Crystal record: Y2ScGaN4 (I-4m2)

This crystal was built from Y2ScAlN4 (I-4m2; itself made from ScN by substitution) by replacing Al by Ga.

Method
r2SCAN: meta-GGA DFT (VASP), gave the structure
HSE06: hybrid DFT (VASP), at the r2SCAN geometry
PBEsol: plane-wave DFT (VASP), relaxed for itself

Computing times, on virtual CPUs of a shared AMD EPYC server
Method | k-points | One run
r2SCAN (VASP) | 11×11×11 | 3.7 min on 12 CPUs
PBEsol (VASP) | 11×11×11 | 2.7 min on 4 CPUs
TPSS (VASP) | 11×11×11 | 10 min on 6 CPUs
HSE06 (VASP) | 6×6×6 | 2.5 h on 16 CPUs
RPA@r2SCAN (VASP) | n/a | 2.3 h on 16 CPUs
One run is the wall time to compute the 8-atom cell from scratch, at fixed geometry with those k-points, plus any analysis of its bands, orbitals and charges, which differs between methods. The RPA's time for a cell covers about twenty starts of its program, on the primitive cell and several k-meshes, which count as one run.

A machine-learned potential finds that this structure, once disturbed, distorts and gains at least 31 meV per atom. Optical values are for the mean permittivity over polarisations, from direct transitions, broadened by 0.1 eV or more, and lack excitons, local fields and phonons. They have a k-mesh of their own (16×16×16), which can leave them a few per cent off. For HSE06 they come from the transitions of r2SCAN, all moved by the difference between the direct gaps, which can jump by a few tenths of an eV where that gap changes its k-point or its bands. The onset of absorption is not the band gap. In tests on known crystals, it was typically 23% too low in PBEsol and 8% too low in r2SCAN, but 9% too high with the hybrid HSE06. In tests on transparent crystals, the index at 589 nm was typically 11% too high in PBEsol and 6% too high in r2SCAN, and 3 or 4% off with the hybrid HSE06.

Structure
Tetragonal, I-4m2 (No. 119), with a = 4.744 Å, c = 9.077 Å
N 4e (0, 0, 0.260), 4f (0, 1/2, 0.014)
Ga 2c (0, 1/2, 1/4)
Sc 2b (0, 0, 1/2)
Y 2a (0, 0, 0), 2d (1/2, 0, 1/4)

Y has 6 N at 2.36 to 2.40 Å; Sc has 6 N at 2.18 to 2.38 Å; Ga has 6 N at 2.14 to 2.37 Å.

Properties
Property | r2SCAN | HSE06 | PBEsol
Band gap (eV) | 1.07 | 1.69 | 0.55
Formation energy (eV/atom) | −1.477 | n/a | −1.376
Volume per atom (Å³) | 12.77 | n/a | 12.52
Onset of strong absorption (10 per μm), in eV | 2.05 | 2.54 | 1.57
Reflectance at 589 nm (%) | 31.0 | 27.7 | 33.9
Refractive index at 589 nm | 3.43 | 3.22 | 3.59

In r2SCAN the gap is direct; the valence edge is mainly N p; the conduction edge is mainly Y d and Sc d.

Stability
At 0 K, the machine-learned potential PET-MAD-S 1.6 finds it unstable, with imaginary vibration at the zone centre (down to 209i cm⁻¹). The RPA's numerical error is about 5 meV per atom in a crystal with a clear gap and 15 in one without, or at times three times that, so it doesn't resolve smaller differences. In RPA@r2SCAN (VASP), at the r2SCAN geometry, this crystal's formation energy from the elements is −1.378 eV/atom.